Relaxed structures: CsLaNb2O7

In CsLaNb2O7, every La atom was replaced by Sc, In or Bi. Each began in the structure of CsLaNb2O7, and the atoms and the lattice relaxed within its symmetry.

CsInNb2O7 (P4/mmm), held on the lattice of CsLaNb2O7, relaxed in PBEsol (VASP):
{"group": "P4/mmm", "cell": {"a": 3.884, "c": 11.261}, "sites": [["Cs", "1b", 0, 0, 0.5], ["In", "1a", 0, 0, 0], ["Nb", "2h", 0.5, 0.5, 0.1925], ["O", "1c", 0.5, 0.5, 0], ["O", "2h", 0.5, 0.5, 0.3512], ["O", "4i", 0, 0.5, 0.1545]]}
